Relaxed structures: Pt2AgGa2

In Pt2AgGa2, every Pt atom was replaced by Co, Ni, Pd or Au. Each began in the structure of Pt2AgGa2, and the atoms and the lattice relaxed within its symmetry.

Pt2AgGa2 (P-3m1), relaxed in LDA (VASP):
{"group": "P-3m1", "cell": {"a": 4.309, "c": 5.136}, "sites": [["Ag", "1a", 0, 0, 0], ["Ga", "2d", "1/3", "2/3", 0.6786], ["Pt", "2d", "1/3", "2/3", 0.1994]]}

Pt2AgGa2 (P-3m1), relaxed in r2SCAN-L (VASP):
{"group": "P-3m1", "cell": {"a": 4.392, "c": 5.247}, "sites": [["Ag", "1a", 0, 0, 0], ["Ga", "2d", "1/3", "2/3", 0.684], ["Pt", "2d", "1/3", "2/3", 0.2081]]}

Pt2AgGa2 (P-3m1), relaxed in AM05 (SIESTA):
{"group": "P-3m1", "cell": {"a": 4.366, "c": 5.154}, "sites": [["Ag", "1a", 0, 0, 0], ["Ga", "2d", "1/3", "2/3", 0.6756], ["Pt", "2d", "1/3", "2/3", 0.1942]]}

Co2AgGa2 (P-3m1), spin-polarized, relaxed in PBEsol (our DFT code):
{"group": "P-3m1", "cell": {"a": 4.142, "c": 4.751}, "sites": [["Ag", "1a", 0, 0, 0], ["Co", "2d", "1/3", "2/3", 0.1633], ["Ga", "2d", "1/3", "2/3", 0.6617]]}

Co2AgGa2 (P-3m1), spin-polarized, relaxed in LDA (VASP):
{"group": "P-3m1", "cell": {"a": 4.096, "c": 4.704}, "sites": [["Ag", "1a", 0, 0, 0], ["Co", "2d", "1/3", "2/3", 0.1666], ["Ga", "2d", "1/3", "2/3", 0.6644]]}

Co2AgGa2 (P-3m1), spin-polarized, relaxed in HSE06 (our DFT code) (doubtful):
{"group": "P-3m1", "cell": {"a": 4.366, "c": 5.005}, "sites": [["Ag", "1a", 0, 0, 0], ["Co", "2d", "1/3", "2/3", 0.174], ["Ga", "2d", "1/3", "2/3", 0.6685]]}

Ni2AgGa2 (P-3m1), relaxed in PBEsol (our DFT code):
{"group": "P-3m1", "cell": {"a": 4.155, "c": 4.793}, "sites": [["Ag", "1a", 0, 0, 0], ["Ga", "2d", "1/3", "2/3", 0.6679], ["Ni", "2d", "1/3", "2/3", 0.1739]]}

Ni2AgGa2 (P-3m1), relaxed in LDA (VASP):
{"group": "P-3m1", "cell": {"a": 4.107, "c": 4.746}, "sites": [["Ag", "1a", 0, 0, 0], ["Ga", "2d", "1/3", "2/3", 0.6699], ["Ni", "2d", "1/3", "2/3", 0.1764]]}

Ni2AgGa2 (P-3m1), relaxed in r2SCAN-L (VASP):
{"group": "P-3m1", "cell": {"a": 4.209, "c": 4.816}, "sites": [["Ag", "1a", 0, 0, 0], ["Ga", "2d", "1/3", "2/3", 0.671], ["Ni", "2d", "1/3", "2/3", 0.1771]]}

Ni2AgGa2 (P-3m1), relaxed in HSE06 (our DFT code):
{"group": "P-3m1", "cell": {"a": 4.211, "c": 4.784}, "sites": [["Ag", "1a", 0, 0, 0], ["Ga", "2d", "1/3", "2/3", 0.6772], ["Ni", "2d", "1/3", "2/3", 0.1823]]}

Pd2AgGa2 (P-3m1), unstable to distortion according to a learned potential, relaxed in PBEsol (our DFT code):
{"group": "P-3m1", "cell": {"a": 4.364, "c": 5.057}, "sites": [["Ag", "1a", 0, 0, 0], ["Ga", "2d", "1/3", "2/3", 0.6823], ["Pd", "2d", "1/3", "2/3", 0.1925]]}

Pd2AgGa2 (P-3m1), unstable to distortion according to a learned potential, relaxed in LDA (VASP):
{"group": "P-3m1", "cell": {"a": 4.319, "c": 5.018}, "sites": [["Ag", "1a", 0, 0, 0], ["Ga", "2d", "1/3", "2/3", 0.6833], ["Pd", "2d", "1/3", "2/3", 0.1938]]}

Pd2AgGa2 (P-3m1), unstable to distortion according to a learned potential, relaxed in r2SCAN-L (VASP):
{"group": "P-3m1", "cell": {"a": 4.439, "c": 5.096}, "sites": [["Ag", "1a", 0, 0, 0], ["Ga", "2d", "1/3", "2/3", 0.6873], ["Pd", "2d", "1/3", "2/3", 0.1969]]}

Pd2AgGa2 (P-3m1), unstable to distortion according to a learned potential, relaxed in HSE06 (our DFT code):
{"group": "P-3m1", "cell": {"a": 4.443, "c": 5.03}, "sites": [["Ag", "1a", 0, 0, 0], ["Ga", "2d", "1/3", "2/3", 0.6913], ["Pd", "2d", "1/3", "2/3", 0.1982]]}

Au2AgGa2 (P-3m1), relaxed in PBEsol (our DFT code):
{"group": "P-3m1", "cell": {"a": 4.442, "c": 5.351}, "sites": [["Ag", "1a", 0, 0, 0], ["Au", "2d", "1/3", "2/3", 0.2084], ["Ga", "2d", "1/3", "2/3", 0.6861]]}

Au2AgGa2 (P-3m1), relaxed in LDA (VASP):
{"group": "P-3m1", "cell": {"a": 4.397, "c": 5.312}, "sites": [["Ag", "1a", 0, 0, 0], ["Au", "2d", "1/3", "2/3", 0.2095], ["Ga", "2d", "1/3", "2/3", 0.6869]]}

Au2AgGa2 (P-3m1), relaxed in r2SCAN-L (VASP):
{"group": "P-3m1", "cell": {"a": 4.497, "c": 5.523}, "sites": [["Ag", "1a", 0, 0, 0], ["Au", "2d", "1/3", "2/3", 0.2252], ["Ga", "2d", "1/3", "2/3", 0.6974]]}

Au2AgGa2 (P-3m1), relaxed in HISS (our DFT code) (doubtful: it relaxed to a cell whose proportions differ from the given one's by over 8%):
{"group": "P-3m1", "cell": {"a": 4.614, "c": 5.104}, "sites": [["Ag", "1a", 0, 0, 0], ["Au", "2d", "1/3", "2/3", 0.1743], ["Ga", "2d", "1/3", "2/3", 0.6639]]}

Au2AgGa2 (P-3m1), relaxed in HSE06 (our DFT code) (doubtful: it relaxed to a cell whose proportions differ from the given one's by over 8%):
{"group": "P-3m1", "cell": {"a": 4.616, "c": 5.146}, "sites": [["Ag", "1a", 0, 0, 0], ["Au", "2d", "1/3", "2/3", 0.1797], ["Ga", "2d", "1/3", "2/3", 0.6682]]}

Au2AgGa2 (P-3m1), relaxed in AM05 (SIESTA):
{"group": "P-3m1", "cell": {"a": 4.525, "c": 5.237}, "sites": [["Ag", "1a", 0, 0, 0], ["Au", "2d", "1/3", "2/3", 0.1872], ["Ga", "2d", "1/3", "2/3", 0.6743]]}

Ni2AgGa2 (P-3m1), held on the lattice of Pt2AgGa2, relaxed in r2SCAN (our DFT code):
{"group": "P-3m1", "cell": {"a": 4.361, "c": 5.209}, "sites": [["Ag", "1a", 0, 0, 0], ["Ga", "2d", "1/3", "2/3", 0.675], ["Ni", "2d", "1/3", "2/3", 0.1801]]}

Ni2AgGa2 (P-3m1), held on the lattice of Pt2AgGa2, relaxed in PBEsol (our DFT code):
{"group": "P-3m1", "cell": {"a": 4.348, "c": 5.158}, "sites": [["Ag", "1a", 0, 0, 0], ["Ga", "2d", "1/3", "2/3", 0.6763], ["Ni", "2d", "1/3", "2/3", 0.1771]]}

Ni2AgGa2 (P-3m1), held on the lattice of Pt2AgGa2, relaxed in LDA (VASP):
{"group": "P-3m1", "cell": {"a": 4.309, "c": 5.134}, "sites": [["Ag", "1a", 0, 0, 0], ["Ga", "2d", "1/3", "2/3", 0.6803], ["Ni", "2d", "1/3", "2/3", 0.1804]]}

Ni2AgGa2 (P-3m1), held on the lattice of Pt2AgGa2, relaxed in r2SCAN-L (VASP):
{"group": "P-3m1", "cell": {"a": 4.388, "c": 5.259}, "sites": [["Ag", "1a", 0, 0, 0], ["Ga", "2d", "1/3", "2/3", 0.6755], ["Ni", "2d", "1/3", "2/3", 0.1864]]}

Ni2AgGa2 (P-3m1), held on the lattice of Pt2AgGa2, relaxed in HSE06 (our DFT code):
{"group": "P-3m1", "cell": {"a": 4.393, "c": 5.154}, "sites": [["Ag", "1a", 0, 0, 0], ["Ga", "2d", "1/3", "2/3", 0.6836], ["Ni", "2d", "1/3", "2/3", 0.186]]}
